Computed properties of WMoN3F3 (Cm)

The starting structure is that of WO3 (P4/nmm), with half of the W replaced by Mo and O replaced by equal parts of N and F in one ordered arrangement.

PBEsol: plane-wave DFT (GPAW), gave the structure
PET-OMat-S: machine-learned potential, relaxed for itself
rev-vdW-DF2: plane-wave DFT (VASP), relaxed for itself

Computing times, on virtual CPUs of a shared server
Method | k-points | One run
PBEsol (GPAW) | 7×7×10 | 3.7 min on 8 CPUs
rev-vdW-DF2 (VASP) | 7×7×10 | not given
MS2 (VASP) | 7×7×10 | not given
PET-OMat-S | n/a | under 1 s on 1 CPU
One run is the wall time to compute the 8-atom cell from scratch, at fixed geometry with those k-points, plus any analysis of its bands, orbitals and charges, which differs between methods.

The density of states is a broadened average over interpolated bands, and can be 20% or more from the value at the Fermi level itself.

Monoclinic, Cm (No. 8), with a = 7.775 Å, b = 7.947 Å, c = 3.941 Å, β = 90.7°
N 2a (0.503, 0, 0.503), 2a (0.996, 0, 0.504), 2a (0.249, 0, 0.998)
F 4b (0.001, 0.252, 0.001), 2a (0.749, 0, 0.001)
Mo 2a (0.016, 0, 0.933)
W 2a (0.485, 0, 0.060)

Formation energy (eV/atom): PBEsol gives −1.051, rev-vdW-DF2 gives −1.118
Volume per atom (Å³): PBEsol gives 15.22, PET-OMat-S gives 16.07, rev-vdW-DF2 gives 15.64
Bulk modulus (GPa): PET-OMat-S gives 90
Density of states at E_F (states/eV per atom): PBEsol gives 0.38, rev-vdW-DF2 gives 0.39

It has no band gap in PBEsol, and the states at the Fermi level are mainly N p and Mo d.

At 0 K, PET-OMat-S finds it unstable, with imaginary vibration in a supercell of 64 atoms (down to 49i cm⁻¹).